Relaxed structures: HfMoCN

One point defect at a time was put into HfMoCN: N-on-C antisite; Hf vacancy. The perfect cell has 36 atoms. Its lattice was held, and the atoms relaxed.

A neutral N-on-C antisite in HfMoCN (P3m1), 36-atom cell, relaxed in r2SCAN:
{"group": "R3m", "cell": {"a": 8.976, "c": 17.272}, "sites": [["C", "3a", 0, 0, 0.2153], ["C", "3a", 0, 0, 0.549], ["C", "18c", 0.0004, 0.3328, 0.8823], ["Hf", "9b", 0.2218, 0.1109, 0.6391], ["Hf", "9b", 0.222, 0.4441, 0.6392], ["Hf", "9b", 0.2221, 0.1111, 0.3056], ["Mo", "9b", 0.2219, 0.4439, 0.8062], ["Mo", "9b", 0.2221, 0.111, 0.4731], ["Mo", "9b", 0.2222, 0.1111, 0.8063], ["N", "3a", 0, 0, 0.0599], ["N", "3a", 0, 0, 0.3944], ["N", "3a", 0, 0, 0.7286], ["N", "3a", 0, 0, 0.8838], ["N", "18c", 0.001, 0.3336, 0.3944]]}

A neutral N-on-C antisite in HfMoCN (P3m1), 36-atom cell, relaxed in PBEsol:
{"group": "R3m", "cell": {"a": 8.911, "c": 17.204}, "sites": [["C", "3a", 0, 0, 0.2152], ["C", "3a", 0, 0, 0.549], ["C", "18c", 0.0003, 0.3329, 0.8823], ["Hf", "9b", 0.222, 0.111, 0.6391], ["Hf", "9b", 0.222, 0.111, 0.3056], ["Hf", "9b", 0.222, 0.4441, 0.6392], ["Mo", "9b", 0.222, 0.4439, 0.8059], ["Mo", "9b", 0.222, 0.111, 0.8061], ["Mo", "9b", 0.2221, 0.111, 0.4729], ["N", "3a", 0, 0, 0.0604], ["N", "3a", 0, 0, 0.3947], ["N", "3a", 0, 0, 0.7287], ["N", "3a", 0, 0, 0.8834], ["N", "18c", 0.001, 0.3336, 0.3947]]}

A neutral Hf vacancy in HfMoCN (P3m1), 36-atom cell, relaxed in r2SCAN:
{"group": "R3m", "cell": {"a": 8.976, "c": 17.272}, "sites": [["C", "9b", 0.1006, 0.5503, 0.1034], ["C", "9b", 0.1091, 0.5546, 0.4383], ["C", "9b", 0.1103, 0.2205, 0.1054], ["Hf", "3a", 0, 0, 0.1962], ["Hf", "3a", 0, 0, 0.8596], ["Hf", "18c", 0.0049, 0.3263, 0.5279], ["Mo", "3a", 0, 0, 0.0283], ["Mo", "3a", 0, 0, 0.3677], ["Mo", "3a", 0, 0, 0.6905], ["Mo", "18c", 0.0018, 0.3344, 0.6953], ["N", "9b", 0.0999, 0.55, 0.2856], ["N", "9b", 0.1094, 0.5547, 0.614], ["N", "9b", 0.111, 0.2221, 0.2834]]}

A neutral Hf vacancy in HfMoCN (P3m1), 36-atom cell, relaxed in PBEsol:
{"group": "R3m", "cell": {"a": 8.911, "c": 17.204}, "sites": [["C", "9b", 0.1002, 0.5501, 0.1033], ["C", "9b", 0.1095, 0.5548, 0.4382], ["C", "9b", 0.1102, 0.2204, 0.105], ["Hf", "3a", 0, 0, 0.1962], ["Hf", "3a", 0, 0, 0.8594], ["Hf", "18c", 0.0039, 0.3262, 0.528], ["Mo", "3a", 0, 0, 0.0279], ["Mo", "3a", 0, 0, 0.3674], ["Mo", "3a", 0, 0, 0.6903], ["Mo", "18c", 0.0018, 0.3345, 0.695], ["N", "9b", 0.1002, 0.5501, 0.2858], ["N", "9b", 0.1095, 0.5547, 0.6144], ["N", "9b", 0.1108, 0.2216, 0.2843]]}
